Relaxed structures: LaSn3

In LaSn3, every Sn atom was replaced by In or Pb. Each began in the structure of LaSn3, and the atoms and the lattice relaxed within its symmetry.

LaSn3 (Pm-3m), relaxed in PBE+SOC (VASP):
{"group": "Pm-3m", "cell": {"a": 4.814}, "sites": [["La", "1a", 0, 0, 0], ["Sn", "3c", 0, 0.5, 0.5]]}

LaIn3 (Pm-3m), relaxed in PBE+SOC (VASP):
{"group": "Pm-3m", "cell": {"a": 4.794}, "sites": [["In", "3c", 0, 0.5, 0.5], ["La", "1a", 0, 0, 0]]}

LaIn3 (Pm-3m), relaxed in rev-vdW-DF2 (CP2K):
{"group": "Pm-3m", "cell": {"a": 4.783}, "sites": [["In", "3c", 0, 0.5, 0.5], ["La", "1a", 0, 0, 0]]}

LaPb3 (Pm-3m), relaxed in PBE+SOC (VASP):
{"group": "Pm-3m", "cell": {"a": 4.979}, "sites": [["La", "1a", 0, 0, 0], ["Pb", "3c", 0, 0.5, 0.5]]}

LaPb3 (Pm-3m), held on the lattice of LaSn3, relaxed in PBE+SOC (VASP):
{"group": "Pm-3m", "cell": {"a": 4.814}, "sites": [["La", "1a", 0, 0, 0], ["Pb", "3c", 0, 0.5, 0.5]]}

LaPb3 (Pm-3m), held on the lattice of LaSn3, relaxed in rev-vdW-DF2 (CP2K):
{"group": "Pm-3m", "cell": {"a": 4.87}, "sites": [["La", "1a", 0, 0, 0], ["Pb", "3c", 0, 0.5, 0.5]]}
